Relaxed structures: HgZn2Te3

In HgZn2Te3, one Zn atom in 12 (site 2 of 2) was replaced by Cu or In. All runs used one cell of 36 atoms, in which the atoms and the lattice relaxed.

HgZn2Te3 (Cc), relaxed in r2SCAN:
{"group": "Cc", "cell": {"a": 7.658, "b": 13.297, "c": 7.652, "beta": 109.26}, "sites": [["Hg", "4a", 0.4999, 0.4134, 0.4995], ["Te", "4a", 0.1086, 0.418, 0.3683], ["Te", "4a", 0.1339, 0.2603, 0.8703], ["Te", "4a", 0.1369, 0.0925, 0.3905], ["Zn", "4a", 0.0015, 0.417, 0.0007], ["Zn", "4a", 0.0017, 0.2538, 0.5019]]}

Cu substituting for Zn (site 2 of 2) in HgZn2Te3 (Cc), 1 in 12, relaxed in r2SCAN:
36
Lattice="-1.2769 -6.6184 -7.1993 -1.2748 6.617 -7.1984 10.1993 0.0011 -7.2308" pbc="T T T"
Te 7.702 1.231 -18.824
Hg 6.372 -1.135 -18.024
Te 6.459 3.446 -15.359
Te 2.399 1.029 -15.346
Te 6.427 -1.212 -15.202
Zn 5.082 -3.351 -14.418
Cu 1.299 -1.094 -14.394
Hg 5.047 1.16 -14.45
Te 5.166 -3.431 -11.755
Te 1.134 -1.089 -11.824
Te 8.828 -1.085 -11.77
Te 9.002 3.175 -11.76
Te 4.983 5.534 -11.764
Te 1.357 3.167 -11.734
Te 5.142 1.213 -11.618
Zn 3.835 -5.507 -10.784
Zn 7.646 -3.254 -10.815
Zn 0.017 -3.242 -10.788
Hg 3.755 -1.139 -10.837
Zn 0.02 1.073 -10.794
Zn 7.652 1.096 -10.825
Zn 3.84 3.349 -10.772
Te 7.538 1.09 -8.175
Te 0.075 -3.191 -8.129
Te -0.088 1.085 -8.141
Te 3.886 3.513 -8.132
Te 3.872 -1.233 -8.01
Te 0.132 5.376 -7.955
Hg -1.26 -5.536 -7.226
Zn 2.566 -3.387 -7.198
Zn -1.252 -1.1 -7.193
Zn 6.383 -1.097 -7.22
Hg 2.607 1.186 -7.237
Zn -1.254 3.273 -7.19
Te 2.601 1.224 -4.402
Hg 1.29 -1.147 -3.557

Cu substituting for Zn (site 2 of 2) in HgZn2Te3 (Cc), 1 in 12, relaxed in PBEsol:
36
Lattice="-1.2617 -6.5591 -7.1399 -1.2598 6.5575 -7.1388 10.1156 0.0008 -7.1776" pbc="T T T"
Te 7.646 1.214 -18.676
Hg 6.329 -1.127 -17.878
Te 2.387 1.011 -15.218
Te 6.41 3.412 -15.239
Te 6.376 -1.199 -15.082
Zn 5.04 -3.322 -14.306
Cu 1.297 -1.085 -14.278
Hg 5.014 1.15 -14.33
Te 5.125 -3.398 -11.665
Te 1.139 -1.08 -11.739
Te 8.761 -1.076 -11.681
Te 8.931 3.15 -11.672
Te 4.95 5.483 -11.67
Te 1.349 3.142 -11.64
Te 5.101 1.199 -11.527
Zn 3.811 -5.459 -10.695
Zn 0.025 -3.21 -10.701
Zn 7.584 -3.227 -10.733
Hg 3.733 -1.13 -10.744
Zn 0.031 1.059 -10.707
Zn 7.595 1.086 -10.743
Zn 3.81 3.319 -10.683
Te 0.078 -3.165 -8.064
Te -0.081 1.078 -8.075
Te 7.481 1.081 -8.113
Te 3.846 3.484 -8.064
Te 3.841 -1.218 -7.947
Te 0.141 5.335 -7.89
Hg -1.245 -5.483 -7.163
Zn 6.335 -1.086 -7.165
Hg 2.585 1.172 -7.172
Zn 2.55 -3.359 -7.142
Zn -1.236 -1.089 -7.135
Zn -1.239 3.249 -7.134
Te 2.579 1.209 -4.367
Hg 1.278 -1.137 -3.526

In substituting for Zn (site 2 of 2) in HgZn2Te3 (Cc), 1 in 12, relaxed in r2SCAN:
36
Lattice="-1.3132 -6.6874 -7.2831 -1.3139 6.6871 -7.2827 10.2733 -0.0007 -7.275" pbc="T T T"
Te 7.71 1.241 -18.969
Hg 6.365 -1.161 -18.214
Te 2.508 1.239 -15.596
Te 6.465 3.503 -15.515
Te 6.447 -1.258 -15.383
Zn 5.161 -3.41 -14.56
Zn 8.954 -1.116 -14.563
Hg 5.193 1.152 -14.561
Hg 8.903 -5.479 -14.514
In 1.244 -1.11 -14.547
Zn 8.932 3.278 -14.518
Te 5.208 -3.476 -11.893
Te 8.828 -1.096 -11.904
Te 1.325 3.194 -11.87
Te 9.05 3.202 -11.852
Te 4.997 5.595 -11.883
Te 1.145 -1.095 -11.672
Te 5.176 1.233 -11.734
Zn 3.835 -5.558 -10.981
Zn 3.837 3.385 -10.975
Zn -0.064 -3.329 -10.861
Zn 7.7 -3.29 -10.906
Hg 3.91 -1.161 -10.878
Zn 7.697 1.11 -10.92
Zn -0.058 1.151 -10.866
Te 7.575 1.079 -8.253
Te 3.996 3.329 -8.3
Te 0.049 -3.208 -8.201
Te -0.163 1.108 -8.209
Te -0.136 5.458 -8.149
Te 3.898 -1.24 -8.048
Zn 2.541 -3.364 -7.258
Zn 6.422 -1.112 -7.261
Hg 2.503 1.1 -7.257
Te 2.609 1.246 -4.429
Hg 1.244 -1.161 -3.732

In substituting for Zn (site 2 of 2) in HgZn2Te3 (Cc), 1 in 12, relaxed in PBEsol:
36
Lattice="-1.3002 -6.626 -7.2237 -1.3002 6.6265 -7.2241 10.1877 0.0003 -7.2195" pbc="T T T"
Te 7.647 1.225 -18.825
Hg 6.317 -1.147 -18.061
Te 2.497 1.235 -15.47
Te 6.412 3.466 -15.393
Te 6.395 -1.235 -15.259
Hg 8.835 -5.427 -14.4
Zn 5.123 -3.373 -14.438
In 1.234 -1.097 -14.437
Zn 8.886 -1.102 -14.447
Hg 5.144 1.144 -14.437
Zn 8.857 3.241 -14.402
Te 5.164 -3.439 -11.794
Te 8.764 -1.087 -11.808
Te 1.314 3.172 -11.776
Te 8.97 3.178 -11.759
Te 4.965 5.543 -11.79
Te 1.142 -1.087 -11.582
Te 5.135 1.217 -11.637
Zn 3.807 -5.511 -10.893
Zn 3.804 3.357 -10.888
Zn -0.063 -3.303 -10.78
Zn 7.636 -3.261 -10.82
Hg 3.871 -1.149 -10.794
Zn -0.054 1.141 -10.783
Zn 7.638 1.098 -10.831
Te 7.517 1.072 -8.187
Te 3.967 3.295 -8.235
Te 0.047 -3.181 -8.139
Te -0.15 1.096 -8.147
Te -0.145 5.41 -8.087
Te 3.867 -1.225 -7.99
Zn 2.516 -3.33 -7.199
Zn 6.372 -1.101 -7.205
Hg 2.492 1.095 -7.202
Te 2.587 1.228 -4.399
Hg 1.238 -1.148 -3.693
